Tetragonal Mg4AsSe2Cl from first principles

This crystal was built from Ca4AsSe2Cl (I4/mmm) by replacing Ca by Mg.

HSE06: hybrid DFT (our DFT code), gave the structure
r2SCAN: meta-GGA DFT (our DFT code), relaxed for itself
PET-OMAD-S: machine-learned potential, relaxed for itself
r2SCAN+rVV10: meta-GGA DFT (our DFT code), relaxed for itself

Computing times, on virtual CPUs of a shared AMD EPYC server
Method | k-points | One run
HSE06 (our DFT code) | 6×6×6 | 52 s on 4 CPUs
r2SCAN (our DFT code) | 6×6×6 | 35 s on 1 CPU
r2SCAN+rVV10 (our DFT code) | 6×6×6 | 18 s on 1 CPU
MVS (VASP) | 6×6×6 | not given
PBE0 (our DFT code) | 3×3×3 | 37 s on 1 CPU
PET-OMAD-S | n/a | under 1 s on 1 CPU
One run is the wall time to compute the 8-atom cell from scratch, at fixed geometry with those k-points, plus any analysis of its bands, orbitals and charges, which differs between methods. Semilocal runs correct the energies, forces and stresses of PBE0 (our DFT code) for a coarse k-mesh, and a single run's time leaves them out.

{"space_group": "I4/mmm (No. 139)", "abc_angstrom": [5.369, 5.369, 11.478], "angles": [90, 90, 90], "sites": [["Cl", "2b", 0, 0, 0.5], ["Mg", "4c", 0, 0.5, 0], ["Mg", "4e", 0, 0, 0.2245], ["As", "2a", 0, 0, 0], ["Se", "4d", 0, 0.5, 0.25]]}

Property | HSE06 | r2SCAN | PET-OMAD-S | r2SCAN+rVV10
Band gap (eV) | 2.15 | 2.00 | n/a | 1.95
Formation energy (eV/atom) | −1.251 | −1.324 | −1.135 | −1.342
Volume per atom (Å³) | 20.68 | 20.71 | 20.30 | 20.45
Bulk modulus (GPa) | n/a | n/a | 53 | n/a
Harmonic-mean electron mass (m_e) | n/a | 0.317 | n/a | 0.337
Harmonic-mean hole mass (m_e) | n/a | 0.57 | n/a | 0.56
Shear modulus (GPa) | n/a | n/a | 34 | n/a

In HSE06 the gap is indirect. PBE0 typically makes a semiconductor's gap 0.5 eV too wide. The hybrid PBE0 in our DFT code disagrees on the band gap, giving 2.86 eV. Local-orbital PBEsol+D3 in the program SIESTA disagrees on the band gap, giving 1.28 eV.

At 0 K, HSE06 finds no imaginary vibration at the zone centre.